Relaxed structures: Ta2WB6

A uniaxial stress strained Ta2WB6 along [11-20]. Positive strain is tensile. Indices refer to the conventional cell of the ordered crystal (R-3m). On the hexagonal axes of the simpler crystal in which W and Ta aren't told apart, [11-20] is of the type <10-10>. The atoms and the rest of the lattice relaxed, so that the only stress is the imposed one.

Ta2WB6 (R-3m), -2% uniaxial strain along [11-20], relaxed in r2SCAN (VASP):
{"group": "C2/m", "cell": {"a": 7.422, "b": 5.194, "c": 4.56, "beta": 113.36}, "sites": [["B", "4h", 0, 0.1639, 0.5], ["B", "8j", 0.1681, 0.3316, 0.8363], ["Ta", "4i", 0.1569, 0.5, 0.3424], ["W", "2a", 0, 0, 0]]}

Ta2WB6 (R-3m), -2% uniaxial strain along [11-20], relaxed in PBEsol (VASP):
{"group": "C2/m", "cell": {"a": 7.353, "b": 5.195, "c": 4.533, "beta": 112.8}, "sites": [["B", "4h", 0, 0.1644, 0.5], ["B", "8j", 0.1679, 0.3318, 0.8359], ["Ta", "4i", 0.1587, 0.5, 0.3408], ["W", "2a", 0, 0, 0]]}

Ta2WB6 (R-3m), -2% uniaxial strain along [11-20], relaxed in MS-PBEl (VASP):
{"group": "C2/m", "cell": {"a": 7.436, "b": 5.184, "c": 4.564, "beta": 113.61}, "sites": [["B", "4h", 0, 0.1641, 0.5], ["B", "8j", 0.168, 0.3316, 0.8361], ["Ta", "4i", 0.1574, 0.5, 0.342], ["W", "2a", 0, 0, 0]]}

Ta2WB6 (R-3m), -1% uniaxial strain along [11-20], relaxed in r2SCAN (VASP):
{"group": "C2/m", "cell": {"a": 7.391, "b": 5.247, "c": 4.547, "beta": 113.17}, "sites": [["B", "4h", 0, 0.1638, 0.5], ["B", "8j", 0.1681, 0.3318, 0.8363], ["Ta", "4i", 0.1571, 0.5, 0.3425], ["W", "2a", 0, 0, 0]]}

Ta2WB6 (R-3m), -1% uniaxial strain along [11-20], relaxed in PBEsol (VASP):
{"group": "C2/m", "cell": {"a": 7.322, "b": 5.248, "c": 4.52, "beta": 112.61}, "sites": [["B", "4h", 0, 0.1643, 0.5], ["B", "8j", 0.1679, 0.332, 0.8358], ["Ta", "4i", 0.1589, 0.5, 0.3408], ["W", "2a", 0, 0, 0]]}

Ta2WB6 (R-3m), -1% uniaxial strain along [11-20], relaxed in MS-PBEl (VASP):
{"group": "C2/m", "cell": {"a": 7.405, "b": 5.237, "c": 4.55, "beta": 113.42}, "sites": [["B", "4h", 0, 0.1639, 0.5], ["B", "8j", 0.1681, 0.3318, 0.8362], ["Ta", "4i", 0.1575, 0.5, 0.3422], ["W", "2a", 0, 0, 0]]}

Ta2WB6 (R-3m), +1% uniaxial strain along [11-20], relaxed in r2SCAN (VASP):
{"group": "C2/m", "cell": {"a": 7.328, "b": 5.353, "c": 4.522, "beta": 112.79}, "sites": [["B", "4h", 0, 0.1639, 0.5], ["B", "8j", 0.168, 0.332, 0.836], ["Ta", "4i", 0.158, 0.5, 0.3423], ["W", "2a", 0, 0, 0]]}

Ta2WB6 (R-3m), +1% uniaxial strain along [11-20], relaxed in PBEsol (VASP):
{"group": "C2/m", "cell": {"a": 7.259, "b": 5.354, "c": 4.494, "beta": 112.18}, "sites": [["B", "4h", 0, 0.1644, 0.5], ["B", "8j", 0.1678, 0.3322, 0.8355], ["Ta", "4i", 0.1599, 0.5, 0.3403], ["W", "2a", 0, 0, 0]]}

Ta2WB6 (R-3m), +1% uniaxial strain along [11-20], relaxed in MS-PBEl (VASP):
{"group": "C2/m", "cell": {"a": 7.342, "b": 5.343, "c": 4.524, "beta": 113.03}, "sites": [["B", "4h", 0, 0.1639, 0.5], ["B", "8j", 0.168, 0.332, 0.836], ["Ta", "4i", 0.1582, 0.5, 0.342], ["W", "2a", 0, 0, 0]]}

Ta2WB6 (R-3m), +2% uniaxial strain along [11-20], relaxed in r2SCAN (VASP):
{"group": "C2/m", "cell": {"a": 7.293, "b": 5.406, "c": 4.508, "beta": 112.54}, "sites": [["B", "4h", 0, 0.1641, 0.5], ["B", "8j", 0.168, 0.3319, 0.8358], ["Ta", "4i", 0.1586, 0.5, 0.3418], ["W", "2a", 0, 0, 0]]}

Ta2WB6 (R-3m), +2% uniaxial strain along [11-20], relaxed in PBEsol (VASP):
{"group": "C2/m", "cell": {"a": 7.227, "b": 5.407, "c": 4.479, "beta": 111.95}, "sites": [["B", "4h", 0, 0.1645, 0.5], ["B", "8j", 0.1678, 0.3322, 0.8353], ["Ta", "4i", 0.1605, 0.5, 0.3398], ["W", "2a", 0, 0, 0]]}

Ta2WB6 (R-3m), +2% uniaxial strain along [11-20], relaxed in MS-PBEl (VASP):
{"group": "C2/m", "cell": {"a": 7.31, "b": 5.396, "c": 4.511, "beta": 112.82}, "sites": [["B", "4h", 0, 0.164, 0.5], ["B", "8j", 0.168, 0.3319, 0.8358], ["Ta", "4i", 0.1587, 0.5, 0.3417], ["W", "2a", 0, 0, 0]]}

Ta2WB6 (R-3m), +2% uniaxial strain along [11-20], other dimensions held, relaxed in r2SCAN (VASP):
{"group": "C2/m", "cell": {"a": 7.36, "b": 5.406, "c": 4.535, "beta": 112.99}, "sites": [["B", "4h", 0, 0.1638, 0.5], ["B", "8j", 0.1681, 0.3318, 0.8361], ["Ta", "4i", 0.1576, 0.5, 0.3427], ["W", "2a", 0, 0, 0]]}

Ta2WB6 (R-3m), +2% uniaxial strain along [11-20], other dimensions held, relaxed in PBEsol (VASP):
{"group": "C2/m", "cell": {"a": 7.291, "b": 5.407, "c": 4.507, "beta": 112.41}, "sites": [["B", "4h", 0, 0.1643, 0.5], ["B", "8j", 0.1679, 0.3321, 0.8356], ["Ta", "4i", 0.1596, 0.5, 0.3407], ["W", "2a", 0, 0, 0]]}

Ta2WB6 (R-3m), +2% uniaxial strain along [11-20], other dimensions held, relaxed in MS-PBEl (VASP):
{"group": "C2/m", "cell": {"a": 7.373, "b": 5.396, "c": 4.537, "beta": 113.22}, "sites": [["B", "4h", 0, 0.1638, 0.5], ["B", "8j", 0.1681, 0.3319, 0.836], ["Ta", "4i", 0.1579, 0.5, 0.3425], ["W", "2a", 0, 0, 0]]}
